Relaxed structures: Y3ScCu4

Biaxial strain was applied to Y3ScCu4 in the (001) plane. Positive strain is tensile. The atoms and the rest of the lattice relaxed, so that the only stress is the imposed one.

Y3ScCu4 (Im-3m), -3% biaxial strain in the (001) plane, relaxed in PBE:
{"group": "I4/mmm", "cell": {"a": 6.655, "c": 7.062}, "sites": [["Cu", "8f", 0.25, 0.25, 0.25], ["Sc", "2a", 0, 0, 0], ["Y", "2b", 0, 0, 0.5], ["Y", "4c", 0, 0.5, 0]]}

Y3ScCu4 (Im-3m), -1.5% biaxial strain in the (001) plane, relaxed in PBE:
{"group": "I4/mmm", "cell": {"a": 6.758, "c": 6.958}, "sites": [["Cu", "8f", 0.25, 0.25, 0.25], ["Sc", "2a", 0, 0, 0], ["Y", "2b", 0, 0, 0.5], ["Y", "4c", 0, 0.5, 0]]}

Y3ScCu4 (Im-3m), +1.5% biaxial strain in the (001) plane, relaxed in PBE:
{"group": "I4/mmm", "cell": {"a": 6.963, "c": 6.764}, "sites": [["Cu", "8f", 0.25, 0.25, 0.25], ["Sc", "2a", 0, 0, 0], ["Y", "2b", 0, 0, 0.5], ["Y", "4c", 0, 0.5, 0]]}

Y3ScCu4 (Im-3m), +3% biaxial strain in the (001) plane, relaxed in PBE:
{"group": "I4/mmm", "cell": {"a": 7.066, "c": 6.686}, "sites": [["Cu", "8f", 0.25, 0.25, 0.25], ["Sc", "2a", 0, 0, 0], ["Y", "2b", 0, 0, 0.5], ["Y", "4c", 0, 0.5, 0]]}

Y3ScCu4 (Im-3m), +3% biaxial strain in the (001) plane, other dimensions held, relaxed in PBE:
{"group": "I4/mmm", "cell": {"a": 7.066, "c": 6.861}, "sites": [["Cu", "8f", 0.25, 0.25, 0.25], ["Sc", "2a", 0, 0, 0], ["Y", "2b", 0, 0, 0.5], ["Y", "4c", 0, 0.5, 0]]}
